Crystal record: Mo3ReS6Se2 (P-6m2)

The starting structure is that of MoS2 (P6_3/mmc), with 1/4 of the Mo replaced by Re and 1/4 of the S replaced by Se in one ordered arrangement.

PBE+D3(BJ): plane-wave DFT, gave the structure

Computing times, on virtual CPUs of a shared Intel Xeon (Granite Rapids) server
Method | k-points | Work | Runs | Total CPU time
PBE+D3(BJ) | 13×13×2 | 5 cells of 12 atoms, relaxed | 23 | 3.2 h
This crystal was computed as one of a series. A total includes any relaxation, mostly from another method's geometry, and further runs for band edges, spin states, other properties or references, whose cells and meshes can differ.

A machine-learned potential finds that this structure, once disturbed, distorts and gains at least 16 meV per atom. The formation energy's elemental references include the S8 molecule. The density of states is a broadened average over interpolated bands, and can be 20% or more from the value at the Fermi level itself. The spins were started parallel, and another order may lie lower.

data_Mo3ReS6Se2
_symmetry_space_group_name_H-M 'P-6m2'
_symmetry_Int_Tables_number 187
_cell_length_a 3.192
_cell_length_b 3.192
_cell_length_c 24.303
_cell_angle_alpha 90
_cell_angle_beta 90
_cell_angle_gamma 120
loop_
_atom_site_label
_atom_site_fract_x
_atom_site_fract_y
_atom_site_fract_z
S1 0 0 0.0626
S2 0.6667 0.3333 0.3165
S3 0 0 0.4361
Se1 0.6667 0.3333 0.1825
Mo1 0 0 0.2532
Mo2 0.6667 0.3333 0.5
Re1 0.6667 0.3333 0

Property | PBE+D3(BJ)
Formation energy (eV/atom) | −0.768
Spin moment per atom (μB) | 0.04
Volume per atom (Å³) | 17.87
Density of states within 0.4 eV of E_F (states/eV per atom) | 0.24

It has no band gap in PBE+D3(BJ), and the states at the Fermi level are mainly Re d and S p.